Relaxed structures: CoCu

In CoCu, every Co atom was replaced by Ti, Ni, Ir or Pt. Each began in the structure of CoCu, and the atoms and the lattice relaxed within its symmetry.

PtCu (P63/mmc), held on the lattice of CoCu, relaxed in PBEsol (Quantum ESPRESSO):
{"group": "P6_3/mmc", "cell": {"a": 2.455, "c": 8.31}, "sites": [["Cu", "2a", 0, 0, 0], ["Pt", "2c", "1/3", "2/3", 0.25]]}
